Relaxed structures from a DFT study of interstitial Cr in Ga2O3 (R-3c)

They can include metastable forms and reference structures, such as a clean host or a free molecule. Learned potentials proposed many of the starting structures, and made any amorphous part.

A periodic cell (CrGa32O48, charge +4, atomic moments summing to 1.8 μB), relaxed in r2SCAN:
81
Lattice="-4.9855 -8.6352 0 -9.971 0 0 -4.9855 -2.8784 -8.9624" pbc="T T T"
Ga -9.978 -8.664 -8.694
Ga -12.501 -4.307 -8.69
Ga -7.476 -4.302 -8.686
Ga -14.965 -8.637 -8.426
O -9.154 -7.076 -7.963
O -11.546 -5.822 -7.967
O -9.261 -4.386 -7.95
O -13.946 -10.068 -7.789
O -8.991 -10.068 -7.836
O -16.713 -8.81 -7.787
O -11.676 -8.743 -7.795
O -14.246 -7.035 -7.783
O -6.557 -5.733 -7.788
O -14.213 -4.456 -7.833
O -11.717 -2.796 -7.792
O -6.744 -2.744 -7.836
Ga -7.472 -7.229 -7.05
Ga -12.51 -7.205 -7.044
Ga -9.967 -2.85 -7.038
Ga -4.999 -2.877 -7.041
Ga -10.001 -5.772 -6.899
Ga -17.471 -10.076 -6.413
Ga -12.468 -10.087 -6.413
Ga -14.968 -5.745 -6.408
O -15.721 -10.248 -5.594
O -10.755 -10.242 -5.594
O -13.209 -8.49 -5.603
O -8.243 -8.45 -5.573
O -15.988 -7.18 -5.595
O -10.795 -7.119 -5.583
O -13.189 -5.908 -5.573
O -8.449 -5.763 -5.565
O -10.746 -4.398 -5.567
O -5.719 -4.187 -5.588
O -8.511 -2.902 -5.572
O -13.481 -2.843 -5.594
Ga -9.979 -8.729 -4.807
Ga -14.968 -8.639 -4.784
Ga -12.567 -4.271 -4.807
Ga -7.413 -4.257 -4.786
Cr -9.982 -5.759 -4.477
Ga -12.551 -7.259 -4.171
Ga -7.396 -7.246 -4.15
Ga -4.996 -2.876 -4.172
Ga -9.988 -2.788 -4.149
O -6.484 -8.674 -3.362
O -11.455 -8.614 -3.384
O -14.245 -7.33 -3.369
O -9.219 -7.118 -3.389
O -11.515 -5.754 -3.391
O -6.776 -5.609 -3.385
O -9.169 -4.396 -3.373
O -3.977 -4.337 -3.363
O -11.723 -3.067 -3.383
O -6.756 -3.026 -3.354
O -9.211 -1.275 -3.362
O -4.244 -1.268 -3.362
Ga -4.998 -5.772 -2.551
Ga -7.498 -1.429 -2.544
Ga -2.494 -1.441 -2.544
Ga -9.965 -5.742 -2.057
Ga -9.998 -8.665 -1.915
Ga -14.968 -8.641 -1.914
Ga -12.498 -4.287 -1.907
Ga -7.453 -4.312 -1.912
O -8.247 -8.72 -1.164
O -13.409 -5.784 -1.169
O -5.717 -4.482 -1.174
O -8.287 -2.773 -1.162
O -3.253 -2.705 -1.169
O -6.019 -1.449 -1.168
O -13.221 -8.771 -1.12
O -5.752 -7.06 -1.125
O -10.975 -1.449 -1.12
O -10.704 -7.129 -1.006
O -8.419 -5.694 -0.99
O -10.814 -4.439 -0.994
Ga -5 -2.879 -0.529
Ga -12.49 -7.213 -0.269
Ga -7.463 -7.209 -0.268
Ga -9.986 -2.853 -0.265

A periodic cell (CrGa32O48, charge +2, atomic moments summing to 1.8 μB), relaxed in r2SCAN:
81
Lattice="-4.9855 -8.6352 0 -9.971 0 0 -4.9855 -2.8784 -8.9624" pbc="T T T"
Ga -9.969 -8.653 -8.684
Ga -12.479 -4.31 -8.685
Ga -7.464 -4.31 -8.683
Ga -14.956 -8.637 -8.514
O -9.166 -7.072 -7.913
O -11.514 -5.797 -7.914
O -9.234 -4.404 -7.912
O -13.949 -10.068 -7.82
O -8.988 -10.075 -7.845
O -16.698 -8.791 -7.819
O -11.682 -8.747 -7.812
O -14.221 -7.049 -7.819
O -6.524 -5.746 -7.811
O -14.199 -4.449 -7.844
O -11.705 -2.777 -7.812
O -6.724 -2.748 -7.844
Ga -12.493 -7.201 -7.021
Ga -7.461 -7.22 -7.018
Ga -9.959 -2.854 -7.02
Ga -4.984 -2.879 -7.03
Ga -9.975 -5.761 -6.777
Ga -17.455 -10.081 -6.424
Ga -12.454 -10.081 -6.425
Ga -14.958 -5.75 -6.424
O -15.709 -10.213 -5.606
O -10.734 -10.229 -5.6
O -13.213 -8.505 -5.606
O -8.226 -8.498 -5.607
O -15.941 -7.195 -5.603
O -10.894 -7.189 -5.556
O -13.211 -5.901 -5.609
O -8.264 -5.849 -5.556
O -10.747 -4.241 -5.558
O -5.717 -4.188 -5.598
O -13.46 -2.86 -5.599
O -8.472 -2.881 -5.607
Ga -9.95 -8.71 -4.787
Ga -14.955 -8.637 -4.781
Ga -12.535 -4.297 -4.789
Ga -7.423 -4.268 -4.787
Cr -9.968 -5.758 -4.474
Ga -12.518 -7.247 -4.175
Ga -7.404 -7.219 -4.174
Ga -4.986 -2.88 -4.181
Ga -9.987 -2.804 -4.174
O -6.48 -8.657 -3.363
O -11.468 -8.634 -3.356
O -14.224 -7.328 -3.363
O -9.19 -7.283 -3.404
O -11.681 -5.667 -3.405
O -6.73 -5.616 -3.354
O -9.039 -4.319 -3.405
O -3.999 -4.321 -3.358
O -11.712 -3.019 -3.357
O -6.726 -3.009 -3.357
O -9.205 -1.285 -3.363
O -4.23 -1.305 -3.356
Ga -4.984 -5.766 -2.537
Ga -7.484 -1.435 -2.538
Ga -2.484 -1.437 -2.538
Ga -9.97 -5.758 -2.179
Ga -9.98 -8.663 -1.942
Ga -14.956 -8.637 -1.931
Ga -12.481 -4.296 -1.943
Ga -7.45 -4.315 -1.942
O -13.216 -8.768 -1.118
O -8.235 -8.74 -1.148
O -5.742 -7.067 -1.117
O -13.418 -5.77 -1.149
O -5.721 -4.468 -1.143
O -8.259 -2.769 -1.15
O -3.243 -2.726 -1.142
O -10.953 -1.442 -1.117
O -5.991 -1.448 -1.141
O -10.707 -7.115 -1.049
O -8.428 -5.719 -1.046
O -10.776 -4.444 -1.048
Ga -4.985 -2.88 -0.445
Ga -12.478 -7.207 -0.277
Ga -7.462 -7.206 -0.277
Ga -9.973 -2.863 -0.277

A periodic cell (CrGa32O48, charge +2, atomic moments summing to 3.6 μB), relaxed in r2SCAN:
81
Lattice="-4.9855 -8.6352 0 -9.971 0 0 -4.9855 -2.8784 -8.9624" pbc="T T T"
Ga -9.979 -8.662 -8.687
Ga -12.466 -4.309 -8.688
Ga -7.452 -4.307 -8.696
Ga -14.948 -8.623 -8.458
O -9.156 -7.071 -7.962
O -9.23 -4.383 -7.951
O -11.494 -5.797 -7.936
O -13.95 -10.072 -7.792
O -8.987 -10.075 -7.831
O -16.7 -8.786 -7.794
O -11.684 -8.751 -7.811
O -14.186 -7.041 -7.789
O -6.48 -5.738 -7.85
O -14.178 -4.449 -7.84
O -11.708 -2.773 -7.81
O -6.726 -2.746 -7.838
Ga -12.45 -7.193 -6.996
Ga -7.447 -7.186 -7.035
Ga -9.97 -2.866 -7.012
Ga -4.978 -2.885 -7.031
Ga -9.926 -5.753 -6.836
Ga -17.458 -10.075 -6.407
Ga -12.458 -10.081 -6.413
Ga -14.933 -5.756 -6.416
O -8.186 -5.835 -5.724
O -15.705 -10.233 -5.596
O -10.736 -10.232 -5.6
O -13.193 -8.497 -5.58
O -8.238 -8.485 -5.589
O -15.92 -7.206 -5.604
O -10.855 -7.161 -5.612
O -13.188 -5.898 -5.569
O -10.75 -4.296 -5.6
O -5.694 -4.185 -5.612
O -13.454 -2.856 -5.588
O -8.48 -2.898 -5.587
Ga -9.972 -8.698 -4.801
Ga -14.948 -8.645 -4.777
Ga -12.525 -4.286 -4.763
Ga -7.407 -4.301 -4.831
Cr -9.97 -5.758 -4.481
Ga -7.415 -7.23 -4.198
Ga -4.993 -2.871 -4.184
Ga -9.968 -2.819 -4.161
Ga -12.534 -7.216 -4.131
O -6.486 -8.66 -3.373
O -11.461 -8.618 -3.375
O -9.19 -7.221 -3.361
O -6.752 -5.619 -3.392
O -4.02 -4.31 -3.357
O -11.702 -3.032 -3.372
O -6.748 -3.02 -3.381
O -9.204 -1.285 -3.362
O -4.235 -1.284 -3.366
O -14.246 -7.332 -3.349
O -9.085 -4.356 -3.35
O -11.755 -5.681 -3.238
Ga -2.483 -1.442 -2.554
Ga -5.008 -5.761 -2.546
Ga -7.482 -1.435 -2.549
Ga -10.015 -5.763 -2.126
Ga -7.491 -4.324 -1.966
Ga -14.962 -8.632 -1.93
Ga -9.971 -8.65 -1.95
Ga -12.493 -4.331 -1.926
O -8.233 -8.743 -1.151
O -5.755 -4.475 -1.173
O -8.256 -2.765 -1.151
O -3.24 -2.73 -1.168
O -5.991 -1.444 -1.17
O -13.214 -8.77 -1.123
O -5.762 -7.067 -1.121
O -13.461 -5.778 -1.111
O -10.953 -1.441 -1.13
O -10.711 -7.133 -1.011
O -8.446 -5.72 -1.025
O -10.785 -4.445 -0.999
Ga -4.993 -2.894 -0.504
Ga -12.489 -7.209 -0.265
Ga -7.474 -7.208 -0.274
Ga -9.961 -2.854 -0.274

A periodic cell (CrGa32O48, charge +3, atomic moments summing to 2.7 μB), relaxed in r2SCAN:
81
Lattice="-4.9855 -8.6352 0 -9.971 0 0 -4.9855 -2.8784 -8.9624" pbc="T T T"
Ga -9.981 -8.658 -8.691
Ga -12.494 -4.307 -8.69
Ga -7.471 -4.306 -8.69
Ga -14.967 -8.635 -8.44
O -9.161 -7.071 -7.954
O -11.532 -5.811 -7.954
O -9.253 -4.385 -7.953
O -13.954 -10.071 -7.788
O -8.996 -10.07 -7.837
O -16.716 -8.797 -7.786
O -11.684 -8.745 -7.8
O -14.233 -7.039 -7.788
O -6.542 -5.739 -7.801
O -14.209 -4.454 -7.837
O -11.72 -2.786 -7.799
O -6.742 -2.746 -7.836
Ga -12.496 -7.199 -7.023
Ga -7.478 -7.215 -7.022
Ga -9.975 -2.859 -7.02
Ga -4.997 -2.879 -7.036
Ga -9.981 -5.755 -6.871
Ga -17.471 -10.078 -6.408
Ga -12.47 -10.085 -6.41
Ga -14.965 -5.749 -6.411
O -15.72 -10.235 -5.592
O -10.751 -10.237 -5.596
O -13.21 -8.493 -5.593
O -8.247 -8.475 -5.577
O -15.975 -7.185 -5.591
O -10.828 -7.133 -5.593
O -13.202 -5.908 -5.579
O -8.369 -5.805 -5.593
O -10.752 -4.341 -5.592
O -5.723 -4.188 -5.595
O -13.476 -2.855 -5.595
O -8.501 -2.897 -5.576
Ga -9.981 -8.715 -4.8
Ga -14.968 -8.635 -4.777
Ga -12.545 -4.285 -4.8
Ga -7.427 -4.279 -4.799
Cr -9.983 -5.758 -4.478
Ga -12.54 -7.24 -4.158
Ga -7.421 -7.232 -4.158
Ga -4.998 -2.88 -4.178
Ga -9.986 -2.801 -4.156
O -6.49 -8.661 -3.361
O -11.464 -8.62 -3.379
O -14.242 -7.329 -3.361
O -9.214 -7.175 -3.363
O -11.597 -5.712 -3.363
O -6.764 -5.61 -3.378
O -9.138 -4.384 -3.364
O -3.99 -4.331 -3.365
O -11.719 -3.042 -3.379
O -6.757 -3.024 -3.364
O -9.215 -1.279 -3.36
O -4.245 -1.281 -3.363
Ga -5.001 -5.767 -2.547
Ga -7.496 -1.432 -2.546
Ga -2.494 -1.439 -2.547
Ga -9.984 -5.761 -2.086
Ga -9.99 -8.656 -1.934
Ga -14.969 -8.637 -1.92
Ga -12.487 -4.303 -1.936
Ga -7.47 -4.317 -1.935
O -8.244 -8.73 -1.157
O -13.423 -5.778 -1.156
O -5.732 -4.476 -1.17
O -8.28 -2.771 -1.157
O -3.248 -2.72 -1.17
O -6.011 -1.445 -1.168
O -13.223 -8.77 -1.12
O -5.756 -7.062 -1.12
O -10.969 -1.447 -1.119
O -10.712 -7.13 -1.002
O -8.433 -5.705 -1.002
O -10.804 -4.445 -1.002
Ga -4.997 -2.88 -0.517
Ga -12.493 -7.209 -0.265
Ga -7.47 -7.208 -0.267
Ga -9.983 -2.858 -0.267

A periodic cell (CrGa32O48, charge +5, atomic moments summing to 0.9 μB), relaxed in r2SCAN:
81
Lattice="-4.9855 -8.6352 0 -9.971 0 0 -4.9855 -2.8784 -8.9624" pbc="T T T"
Ga -14.949 -8.691 -8.621
Ga -9.916 -8.616 -8.631
Ga -12.494 -4.291 -8.625
O -11.729 -8.678 -7.908
O -14.092 -7.088 -7.91
O -11.535 -5.835 -7.909
O -13.912 -10.128 -7.775
O -8.955 -10.034 -7.836
O -16.66 -8.809 -7.834
O -9.191 -7 -7.777
O -6.611 -5.679 -7.786
O -14.255 -4.474 -7.777
O -9.068 -4.381 -7.782
O -6.72 -2.899 -7.782
O -11.75 -2.748 -7.832
Ga -7.439 -7.29 -7.061
Ga -10.058 -2.865 -7.067
Ga -4.91 -2.81 -7.064
Ga -12.451 -7.203 -6.801
Ga -7.466 -4.325 -6.601
Ga -17.439 -10.077 -6.409
Ga -12.477 -10.036 -6.36
Ga -14.892 -5.757 -6.359
Ga -9.982 -5.808 -6.361
O -15.933 -7.19 -5.656
O -10.7 -4.189 -5.652
O -15.662 -10.217 -5.623
O -10.718 -10.226 -5.648
O -8.232 -8.474 -5.617
O -13.46 -2.906 -5.619
O -13.205 -8.507 -5.546
O -10.946 -7.203 -5.544
O -13.2 -5.896 -5.545
O -8.218 -5.704 -5.474
O -5.896 -4.285 -5.477
O -8.272 -2.984 -5.463
Ga -9.978 -8.651 -4.761
Ga -14.942 -8.613 -4.763
Ga -12.434 -4.33 -4.764
Ga -7.496 -7.256 -4.221
Ga -4.916 -2.874 -4.223
Ga -10.001 -2.821 -4.23
Cr -7.476 -4.305 -4.058
Ga -12.448 -7.196 -4.038
O -6.464 -8.633 -3.412
O -9.202 -7.296 -3.365
O -6.712 -5.692 -3.355
O -4.018 -4.327 -3.371
O -11.7 -3.03 -3.411
O -9.181 -1.329 -3.369
O -4.236 -1.296 -3.407
O -11.474 -8.673 -3.326
O -14.212 -7.309 -3.327
O -11.66 -5.611 -3.326
O -9.012 -4.265 -3.32
O -6.652 -3.011 -3.282
Ga -2.48 -1.442 -2.727
Ga -4.96 -5.733 -2.468
Ga -7.496 -1.435 -2.455
Ga -9.95 -5.791 -2.445
Ga -14.941 -8.608 -1.958
Ga -9.987 -8.649 -1.954
Ga -12.433 -4.341 -1.955
O -8.214 -8.743 -1.21
O -3.268 -2.76 -1.21
O -10.922 -1.464 -1.209
O -13.229 -8.781 -1.089
O -10.699 -7.086 -1.085
O -5.747 -7.081 -1.076
O -8.462 -5.796 -1.065
O -13.433 -5.74 -1.093
O -5.694 -4.453 -1.064
O -10.718 -4.437 -1.073
O -8.249 -2.725 -1.069
O -5.94 -1.444 -1.064
Ga -7.468 -4.321 -0.556
Ga -12.456 -7.199 -0.317
Ga -7.474 -7.246 -0.298
Ga -9.996 -2.853 -0.298
Ga -4.935 -2.868 -0.302
Ga -2.483 -1.444 -0.091

A periodic cell (CrGa32O48, charge +5, atomic moments summing to 0.9 μB), relaxed in r2SCAN:
81
Lattice="-4.9855 -8.6352 0 -9.971 0 0 -4.9855 -2.8784 -8.9624" pbc="T T T"
Ga -14.982 -5.761 -8.866
Ga -14.966 -8.636 -8.705
Ga -9.984 -8.624 -8.678
Ga -12.503 -4.33 -8.735
Ga -7.479 -4.313 -8.723
O -11.802 -2.719 -7.956
O -13.984 -10.082 -7.888
O -9.021 -10.087 -7.901
O -16.696 -8.747 -7.9
O -11.748 -8.738 -7.908
O -9.206 -7.046 -7.896
O -11.508 -5.746 -7.916
O -9.209 -4.477 -7.922
O -6.738 -2.752 -7.893
O -14.24 -7.116 -7.774
O -6.548 -5.698 -7.777
O -14.168 -4.439 -7.778
Ga -10.051 -2.911 -7.519
Ga -12.459 -7.169 -7.037
Ga -7.489 -7.201 -7.036
Ga -5.014 -2.863 -7.031
Ga -17.536 -10.049 -6.538
Ga -12.422 -9.999 -6.54
Ga -9.958 -5.802 -6.512
Ga -14.955 -5.745 -6.255
O -10.762 -4.096 -5.807
O -15.692 -10.168 -5.698
O -10.749 -10.209 -5.641
O -13.232 -8.536 -5.614
O -8.231 -8.499 -5.645
O -15.974 -7.179 -5.584
O -10.961 -7.173 -5.645
O -13.2 -5.896 -5.591
O -8.272 -5.855 -5.602
O -5.734 -4.16 -5.575
O -13.413 -2.852 -5.612
O -8.434 -2.91 -5.636
Ga -14.945 -8.557 -4.785
Ga -9.978 -8.629 -4.849
Ga -12.494 -4.309 -4.799
Cr -9.923 -2.838 -4.809
Ga -7.418 -4.394 -4.738
Ga -12.446 -7.174 -4.217
Ga -7.492 -7.223 -4.212
Ga -4.999 -2.861 -4.21
O -9.184 -4.223 -3.509
O -11.491 -2.88 -3.545
O -9.213 -1.501 -3.514
O -6.459 -8.654 -3.381
O -11.468 -8.602 -3.414
O -14.196 -7.347 -3.383
O -9.209 -7.345 -3.405
O -11.713 -5.559 -3.388
O -6.765 -5.626 -3.354
O -3.972 -4.284 -3.381
O -6.766 -3.038 -3.363
O -4.26 -1.3 -3.41
Ga -9.98 -5.826 -2.618
Ga -4.984 -5.75 -2.582
Ga -7.415 -1.393 -2.63
Ga -2.554 -1.404 -2.625
Ga -9.967 -2.886 -2.332
Ga -9.972 -8.631 -2.01
Ga -14.985 -8.536 -1.934
Ga -12.549 -4.384 -1.926
Ga -7.396 -4.352 -1.898
O -13.24 -8.823 -1.227
O -8.22 -8.78 -1.163
O -10.732 -7.041 -1.165
O -5.773 -7.025 -1.157
O -13.48 -5.797 -1.159
O -8.517 -5.729 -1.19
O -5.694 -4.449 -1.157
O -10.746 -4.281 -1.201
O -8.383 -2.837 -1.185
O -3.202 -2.724 -1.216
O -10.817 -1.515 -1.206
O -5.995 -1.439 -1.163
Ga -12.495 -7.212 -0.389
Ga -7.49 -7.182 -0.375
Ga -4.973 -2.88 -0.373

A periodic cell (CrGa32O48, charge +4, atomic moments summing to 1.8 μB), relaxed in r2SCAN:
81
Lattice="-4.9855 -8.6352 0 -9.971 0 0 -4.9855 -2.8784 -8.9624" pbc="T T T"
Ga -7.488 -4.291 -8.701
Ga -12.45 -4.197 -8.653
Ga -9.905 -8.662 -8.637
Ga -15.053 -8.647 -8.639
O -8.972 -10.085 -7.871
O -13.941 -10.017 -7.909
O -16.748 -8.736 -7.866
O -11.699 -8.569 -7.881
O -14.076 -7.127 -7.888
O -9.266 -7.013 -7.9
O -11.639 -5.805 -7.899
O -6.481 -5.738 -7.875
O -14.194 -4.473 -7.924
O -9.248 -4.436 -7.878
O -11.693 -2.681 -7.868
O -6.733 -2.691 -7.88
Ga -7.498 -7.169 -7.064
Ga -4.975 -2.863 -7.076
Ga -9.973 -2.833 -7.078
Ga -12.46 -7.161 -6.596
Ga -12.472 -10.046 -6.458
Ga -14.959 -5.731 -6.467
Ga -17.457 -10.041 -6.426
Ga -9.959 -5.719 -6.446
O -10.733 -10.148 -5.67
O -15.924 -7.17 -5.656
O -8.225 -5.858 -5.652
O -10.753 -4.174 -5.652
O -5.697 -4.136 -5.7
O -8.503 -2.842 -5.685
O -15.705 -10.162 -5.646
O -8.256 -8.458 -5.64
O -13.447 -2.86 -5.638
O -13.2 -8.53 -5.518
O -10.916 -7.106 -5.512
O -13.287 -5.852 -5.517
Ga -7.442 -4.255 -5.122
Ga -14.98 -8.604 -4.781
Ga -9.971 -8.618 -4.782
Ga -12.467 -4.273 -4.777
Ga -7.499 -7.202 -4.25
Ga -10.013 -2.81 -4.274
Ga -4.956 -2.838 -4.252
Ga -12.474 -7.166 -3.987
O -6.679 -5.565 -3.496
O -6.781 -2.946 -3.543
O -6.502 -8.591 -3.387
O -9.03 -4.327 -3.432
O -4.044 -4.271 -3.352
O -11.701 -2.988 -3.386
O -9.226 -1.317 -3.358
O -4.248 -1.28 -3.389
O -11.46 -8.608 -3.338
O -14.226 -7.318 -3.331
O -9.191 -7.275 -3.35
O -11.734 -5.574 -3.323
Ga -7.486 -1.395 -2.575
Ga -2.499 -1.411 -2.591
Ga -10.019 -5.772 -2.525
Ga -4.96 -5.735 -2.542
Cr -7.52 -4.307 -2.477
Ga -14.974 -8.605 -1.959
Ga -9.981 -8.63 -1.96
Ga -12.461 -4.279 -1.955
O -8.259 -8.774 -1.153
O -8.312 -5.667 -1.205
O -5.928 -4.306 -1.233
O -8.243 -2.933 -1.241
O -3.228 -2.722 -1.15
O -10.976 -1.388 -1.151
O -13.225 -8.779 -1.139
O -10.714 -7.036 -1.123
O -5.747 -6.99 -1.123
O -13.486 -5.705 -1.123
O -10.7 -4.447 -1.114
O -6.017 -1.439 -1.129
Ga -7.49 -7.253 -0.37
Ga -10.044 -2.815 -0.363
Ga -4.934 -2.818 -0.365
Ga -12.48 -7.174 -0.327
Ga -7.492 -4.309 -0.05

A periodic cell (CrGa32O48, charge +3, atomic moments summing to 2.7 μB), relaxed in r2SCAN:
81
Lattice="-4.9855 -8.6352 0 -9.971 0 0 -4.9855 -2.8784 -8.9624" pbc="T T T"
Ga -14.95 -8.622 -8.67
Ga -9.931 -8.62 -8.672
Ga -7.452 -4.335 -8.669
Ga -12.437 -4.313 -8.428
O -13.989 -10.126 -7.936
O -11.712 -8.695 -7.936
O -6.63 -2.75 -7.937
O -8.999 -10.049 -7.777
O -16.661 -8.767 -7.809
O -14.181 -7.1 -7.775
O -9.201 -7.064 -7.81
O -11.425 -5.748 -7.764
O -6.471 -5.746 -7.808
O -14.187 -4.475 -7.765
O -9.152 -4.426 -7.775
O -11.703 -2.718 -7.763
Ga -12.434 -7.17 -7.004
Ga -7.456 -7.194 -7.016
Ga -9.965 -2.88 -7.004
Ga -4.948 -2.892 -7.004
Ga -12.435 -10.068 -6.861
Ga -17.416 -10.067 -6.385
Ga -9.944 -5.765 -6.385
Ga -14.943 -5.748 -6.384
O -15.649 -10.217 -5.551
O -10.84 -10.118 -5.573
O -13.201 -8.665 -5.57
O -8.176 -8.506 -5.575
O -15.934 -7.161 -5.575
O -13.193 -5.914 -5.569
O -8.228 -5.918 -5.575
O -10.68 -4.171 -5.569
O -5.725 -4.144 -5.55
O -13.449 -2.863 -5.568
O -8.297 -2.8 -5.571
O -10.961 -7.218 -5.549
Ga -15.006 -8.585 -4.784
Ga -9.873 -8.594 -4.778
Ga -7.459 -4.402 -4.784
Ga -12.44 -4.315 -4.757
Ga -7.456 -1.438 -4.441
Ga -7.456 -7.195 -4.157
Ga -12.434 -7.109 -4.125
Ga -10.024 -2.913 -4.128
Ga -4.892 -2.923 -4.125
O -14.171 -7.364 -3.363
O -8.932 -4.288 -3.362
O -4.246 -1.29 -3.36
O -11.588 -8.692 -3.321
O -6.449 -8.646 -3.345
O -9.213 -7.333 -3.343
O -11.664 -5.588 -3.337
O -6.701 -5.598 -3.346
O -3.961 -4.351 -3.338
O -11.723 -3.003 -3.338
O -6.684 -2.859 -3.32
O -9.072 -1.389 -3.319
Ga -4.953 -5.763 -2.524
Ga -9.944 -5.74 -2.524
Ga -2.481 -1.442 -2.523
Cr -7.454 -1.437 -2.066
Ga -14.94 -8.629 -1.912
Ga -9.939 -8.625 -1.91
Ga -12.439 -4.315 -1.895
Ga -7.451 -4.325 -1.913
O -8.197 -8.789 -1.149
O -10.739 -7.077 -1.132
O -5.703 -7.041 -1.149
O -13.423 -5.763 -1.099
O -8.463 -5.751 -1.148
O -10.692 -4.442 -1.099
O -5.709 -4.41 -1.134
O -3.233 -2.741 -1.099
O -10.9 -1.46 -1.132
O -13.259 -8.76 -0.967
O -8.179 -2.804 -0.966
O -5.91 -1.381 -0.963
Ga -7.455 -7.194 -0.496
Ga -12.44 -7.168 -0.237
Ga -9.967 -2.885 -0.238
Ga -4.941 -2.889 -0.238

A periodic cell (CrGa32O48, charge +3, atomic moments summing to 2.7 μB), relaxed in r2SCAN:
81
Lattice="-4.9855 -8.6352 0 -9.971 0 0 -4.9855 -2.8784 -8.9624" pbc="T T T"
Ga -9.906 -8.652 -8.667
Ga -15.041 -8.647 -8.668
Ga -7.486 -4.288 -8.694
Ga -12.467 -4.203 -8.667
O -8.979 -10.078 -7.875
O -13.949 -10.019 -7.901
O -16.738 -8.735 -7.875
O -11.71 -8.572 -7.878
O -14.073 -7.119 -7.881
O -9.262 -7.019 -7.899
O -11.629 -5.804 -7.881
O -6.479 -5.741 -7.882
O -14.201 -4.462 -7.9
O -9.247 -4.432 -7.881
O -11.698 -2.686 -7.874
O -6.732 -2.688 -7.881
Ga -7.496 -7.174 -7.064
Ga -4.981 -2.857 -7.064
Ga -9.98 -2.836 -7.065
Ga -12.471 -7.168 -6.592
Ga -12.478 -10.065 -6.446
Ga -17.459 -10.046 -6.433
Ga -14.98 -5.715 -6.446
Ga -9.957 -5.722 -6.445
O -10.729 -10.137 -5.676
O -15.914 -7.192 -5.675
O -8.221 -5.884 -5.687
O -10.773 -4.177 -5.677
O -5.737 -4.13 -5.686
O -8.499 -2.855 -5.687
O -15.711 -10.173 -5.642
O -8.25 -8.472 -5.641
O -13.453 -2.86 -5.641
O -13.198 -8.54 -5.515
O -10.921 -7.11 -5.514
O -13.296 -5.854 -5.516
Ga -7.485 -4.289 -5.023
Ga -14.979 -8.617 -4.781
Ga -9.961 -8.614 -4.781
Ga -12.473 -4.271 -4.78
Ga -7.487 -7.191 -4.251
Ga -9.999 -2.837 -4.252
Ga -4.971 -2.839 -4.251
Ga -12.472 -7.166 -3.992
O -6.664 -5.601 -3.523
O -9.031 -4.344 -3.525
O -6.76 -2.922 -3.523
O -6.503 -8.597 -3.39
O -9.186 -7.283 -3.355
O -4.039 -4.264 -3.356
O -11.706 -2.985 -3.389
O -9.232 -1.316 -3.357
O -4.248 -1.282 -3.39
O -11.464 -8.609 -3.341
O -14.223 -7.32 -3.338
O -11.728 -5.572 -3.337
Ga -9.986 -5.736 -2.575
Ga -4.982 -5.731 -2.574
Ga -7.49 -1.401 -2.575
Ga -2.501 -1.411 -2.593
Cr -7.485 -4.289 -2.424
Ga -14.974 -8.599 -1.964
Ga -9.984 -8.618 -1.965
Ga -12.459 -4.284 -1.963
O -8.264 -8.773 -1.152
O -8.335 -5.668 -1.168
O -5.866 -4.337 -1.168
O -8.257 -2.867 -1.17
O -3.217 -2.722 -1.15
O -13.226 -8.764 -1.143
O -10.715 -7.026 -1.143
O -5.755 -6.998 -1.125
O -13.475 -5.716 -1.143
O -10.694 -4.437 -1.127
O -10.98 -1.375 -1.15
O -6.009 -1.436 -1.127
Ga -7.493 -7.253 -0.365
Ga -10.05 -2.803 -0.364
Ga -4.919 -2.811 -0.363
Ga -12.472 -7.168 -0.331
Ga -7.485 -4.288 -0.048
